Relaxed structures: YScTa2O8

One point defect at a time was put into YScTa2O8: O vacancy (next to 1 Sc, 1 Ta and 1 Y); O interstitial. The perfect cell has 24 atoms. Its lattice was held, and the atoms relaxed.

A neutral O vacancy (next to 1 Sc, 1 Ta and 1 Y) in YScTa2O8 (P2), 24-atom cell, relaxed in r2SCAN:
23
Lattice="-4.5274 0 -5.308 5.4026 0 -5.0349 4.965 -5.6762 0.1365" pbc="T T T"
O 4.389 -3.402 -9.204
O 2.19 -2.337 -8.792
Ta 3.141 -3.875 -7.694
Y 0.697 -1.137 -7.723
O 4.376 -4.99 -6.811
O 4.038 -2.29 -6.617
O 1.841 -3.359 -6.238
O 6.825 -3.39 -6.09
O -3.267 -0.549 -5.953
O 1.727 -0.567 -5.838
Ta -2.039 -1.79 -5.234
Sc 0.488 -4.549 -5.132
Ta 2.929 -1.815 -5.088
Sc 5.441 -4.595 -5.03
O -0.79 -0.614 -4.466
O 4.163 -0.623 -4.312
O 3.928 -3.461 -4.034
O 1.723 -2.408 -3.66
O 6.461 -5.051 -3.229
Y 0.254 -1.172 -2.554
Ta 2.715 -3.909 -2.531
O 3.903 -5.03 -1.646
O 3.549 -2.212 -1.497

A neutral O interstitial in YScTa2O8 (P2), 24-atom cell, relaxed in r2SCAN:
25
Lattice="-4.5274 0 -5.308 5.4026 0 -5.0349 4.965 -5.6762 0.1365" pbc="T T T"
O 4.352 -3.336 -9.081
O 2.204 -2.34 -8.632
Y 0.55 -1.194 -7.764
Ta 3.002 -3.966 -7.588
O 4.43 -4.988 -6.879
O -0.772 -2.548 -6.559
O 3.982 -2.372 -6.541
O 1.847 -3.544 -6.078
O 6.813 -3.401 -6.028
O 1.6 -0.666 -5.863
Sc 0.228 -4.498 -5.152
Ta -2.061 -1.93 -5.168
Sc 5.324 -4.594 -5.058
Ta 2.856 -1.812 -5.075
O -0.932 -0.587 -4.485
O 3.985 -0.532 -4.292
O 3.958 -3.364 -3.948
O 1.751 -2.336 -3.559
O 1.404 -5.004 -3.374
O 6.354 -4.996 -3.325
Y 0.114 -1.224 -2.603
Ta 2.658 -3.923 -2.515
O 3.836 -5.129 -1.659
O 1.92 -0.602 -1.323
O 0.799 -0.769 -0.385
